Relaxed structures: ZnGa2O4

A uniaxial stress strained ZnGa2O4 along [001]. Positive strain is tensile. The atoms and the rest of the lattice relaxed, so that the only stress is the imposed one.

ZnGa2O4 (Fd-3m), relaxed in vdW-DF3-opt1 (Quantum ESPRESSO):
{"group": "Fd-3m", "origin": 2, "cell": {"a": 8.361}, "sites": [["Ga", "16c", 0, 0, 0], ["O", "32e", 0.0113, 0.0113, 0.2387], ["Zn", "8b", 0.125, 0.125, 0.625]]}

ZnGa2O4 (Fd-3m), -0.8% uniaxial strain along [001], relaxed in HSE06 (VASP):
{"group": "I4_1/amd", "origin": 2, "cell": {"a": 5.925, "c": 8.285}, "sites": [["Ga", "8d", 0, 0, 0.5], ["O", "16h", 0, 0.0247, 0.2611], ["Zn", "4a", 0, 0.25, 0.875]]}

ZnGa2O4 (Fd-3m), -0.8% uniaxial strain along [001], relaxed in PBEsol (Quantum ESPRESSO):
{"group": "I4_1/amd", "origin": 2, "cell": {"a": 5.918, "c": 8.278}, "sites": [["Ga", "8d", 0, 0, 0.5], ["O", "16h", 0, 0.0234, 0.2604], ["Zn", "4a", 0, 0.25, 0.875]]}

ZnGa2O4 (Fd-3m), -0.8% uniaxial strain along [001], relaxed in r2SCAN (VASP):
{"group": "I4_1/amd", "origin": 2, "cell": {"a": 5.921, "c": 8.282}, "sites": [["Ga", "8d", 0, 0, 0.5], ["O", "16h", 0, 0.0239, 0.2606], ["Zn", "4a", 0, 0.25, 0.875]]}

ZnGa2O4 (Fd-3m), -0.8% uniaxial strain along [001], relaxed in vdW-DF3-opt1 (Quantum ESPRESSO):
{"group": "I4_1/amd", "origin": 2, "cell": {"a": 5.93, "c": 8.294}, "sites": [["Ga", "8d", 0, 0, 0.5], ["O", "16h", 0, 0.0233, 0.2603], ["Zn", "4a", 0, 0.25, 0.875]]}

ZnGa2O4 (Fd-3m), +0.8% uniaxial strain along [001], relaxed in HSE06 (VASP):
{"group": "I4_1/amd", "origin": 2, "cell": {"a": 5.89, "c": 8.419}, "sites": [["Ga", "8d", 0, 0, 0.5], ["O", "16h", 0, 0.0232, 0.2627], ["Zn", "4a", 0, 0.25, 0.875]]}

ZnGa2O4 (Fd-3m), +0.8% uniaxial strain along [001], relaxed in PBEsol (Quantum ESPRESSO):
{"group": "I4_1/amd", "origin": 2, "cell": {"a": 5.883, "c": 8.411}, "sites": [["Ga", "8d", 0, 0, 0.5], ["O", "16h", 0, 0.0218, 0.2622], ["Zn", "4a", 0, 0.25, 0.875]]}

ZnGa2O4 (Fd-3m), +0.8% uniaxial strain along [001], relaxed in r2SCAN (VASP):
{"group": "I4_1/amd", "origin": 2, "cell": {"a": 5.886, "c": 8.415}, "sites": [["Ga", "8d", 0, 0, 0.5], ["O", "16h", 0, 0.0223, 0.2624], ["Zn", "4a", 0, 0.25, 0.875]]}

ZnGa2O4 (Fd-3m), +0.8% uniaxial strain along [001], relaxed in vdW-DF3-opt1 (Quantum ESPRESSO):
{"group": "I4_1/amd", "origin": 2, "cell": {"a": 5.894, "c": 8.428}, "sites": [["Ga", "8d", 0, 0, 0.5], ["O", "16h", 0, 0.0217, 0.2621], ["Zn", "4a", 0, 0.25, 0.875]]}

ZnGa2O4 (Fd-3m), +1.6% uniaxial strain along [001], relaxed in HSE06 (VASP):
{"group": "I4_1/amd", "origin": 2, "cell": {"a": 5.873, "c": 8.485}, "sites": [["Ga", "8d", 0, 0, 0.5], ["O", "16h", 0, 0.0225, 0.2635], ["Zn", "4a", 0, 0.25, 0.875]]}

ZnGa2O4 (Fd-3m), +1.6% uniaxial strain along [001], relaxed in PBEsol (Quantum ESPRESSO):
{"group": "I4_1/amd", "origin": 2, "cell": {"a": 5.866, "c": 8.478}, "sites": [["Ga", "8d", 0, 0, 0.5], ["O", "16h", 0, 0.021, 0.263], ["Zn", "4a", 0, 0.25, 0.875]]}

ZnGa2O4 (Fd-3m), +1.6% uniaxial strain along [001], relaxed in r2SCAN (VASP):
{"group": "I4_1/amd", "origin": 2, "cell": {"a": 5.869, "c": 8.482}, "sites": [["Ga", "8d", 0, 0, 0.5], ["O", "16h", 0, 0.0216, 0.2632], ["Zn", "4a", 0, 0.25, 0.875]]}

ZnGa2O4 (Fd-3m), +1.6% uniaxial strain along [001], relaxed in vdW-DF3-opt1 (Quantum ESPRESSO):
{"group": "I4_1/amd", "origin": 2, "cell": {"a": 5.877, "c": 8.495}, "sites": [["Ga", "8d", 0, 0, 0.5], ["O", "16h", 0, 0.0209, 0.2629], ["Zn", "4a", 0, 0.25, 0.875]]}

ZnGa2O4 (Fd-3m), +1.6% uniaxial strain along [001], other dimensions held, relaxed in HSE06 (VASP):
{"group": "I4_1/amd", "origin": 2, "cell": {"a": 5.906, "c": 8.485}, "sites": [["Ga", "8d", 0, 0, 0.5], ["O", "16h", 0, 0.0233, 0.2632], ["Zn", "4a", 0, 0.25, 0.875]]}

ZnGa2O4 (Fd-3m), +1.6% uniaxial strain along [001], other dimensions held, relaxed in PBEsol (Quantum ESPRESSO):
{"group": "I4_1/amd", "origin": 2, "cell": {"a": 5.901, "c": 8.478}, "sites": [["Ga", "8d", 0, 0, 0.5], ["O", "16h", 0, 0.0218, 0.2626], ["Zn", "4a", 0, 0.25, 0.875]]}

ZnGa2O4 (Fd-3m), +1.6% uniaxial strain along [001], other dimensions held, relaxed in r2SCAN (VASP):
{"group": "I4_1/amd", "origin": 2, "cell": {"a": 5.903, "c": 8.482}, "sites": [["Ga", "8d", 0, 0, 0.5], ["O", "16h", 0, 0.0224, 0.2629], ["Zn", "4a", 0, 0.25, 0.875]]}

ZnGa2O4 (Fd-3m), +1.6% uniaxial strain along [001], other dimensions held, relaxed in vdW-DF3-opt1 (Quantum ESPRESSO):
{"group": "I4_1/amd", "origin": 2, "cell": {"a": 5.912, "c": 8.495}, "sites": [["Ga", "8d", 0, 0, 0.5], ["O", "16h", 0, 0.0217, 0.2626], ["Zn", "4a", 0, 0.25, 0.875]]}
